Relaxed structures: NiCl2

Sheets with different numbers of (0001) layers were taken from layered NiCl2, stacked as in the bulk. Each sheet stands free in vacuum, and its atoms and in-plane lattice relaxed.

NiCl2 (R-3m), spin-polarized, relaxed in PBE+D3(BJ):
{"group": "R-3m", "cell": {"a": 3.454, "c": 17.172}, "sites": [["Cl", "6c", 0, 0, 0.2571], ["Ni", "3a", 0, 0, 0]]}

A sheet of NiCl2 (R-3m), 1 layer, spin-polarized, relaxed in PBE+D3(BJ):
3
Lattice="3.454 0 0 -1.727 2.9913 0 0 0 15.6186" pbc="T T F"
Cl 1.727 0.997 6.494
Ni 0 0 7.809
Cl 0 1.994 9.125

A sheet of NiCl2 (R-3m), 2 layers, spin-polarized, relaxed in PBE+D3(BJ):
6
Lattice="3.4537 0 0 -1.7268 2.991 0 0 0 21.3425" pbc="T T F"
Cl 1.727 0.997 6.483
Ni 0 0 7.799
Cl 0 1.994 9.108
Cl 0 0 12.234
Ni 0 1.994 13.543
Cl 1.727 0.997 14.86

A sheet of NiCl2 (R-3m), 3 layers, spin-polarized, relaxed in PBE+D3(BJ):
9
Lattice="3.4536 0 0 -1.7268 2.9909 0 0 0 27.0664" pbc="T T F"
Cl 1.727 0.997 6.479
Ni 0 0 7.796
Cl 0 1.994 9.105
Cl 0 0 12.224
Ni 0 1.994 13.533
Cl 1.727 0.997 14.843
Cl 0 1.994 17.962
Ni 1.727 0.997 19.271
Cl 0 0 20.587
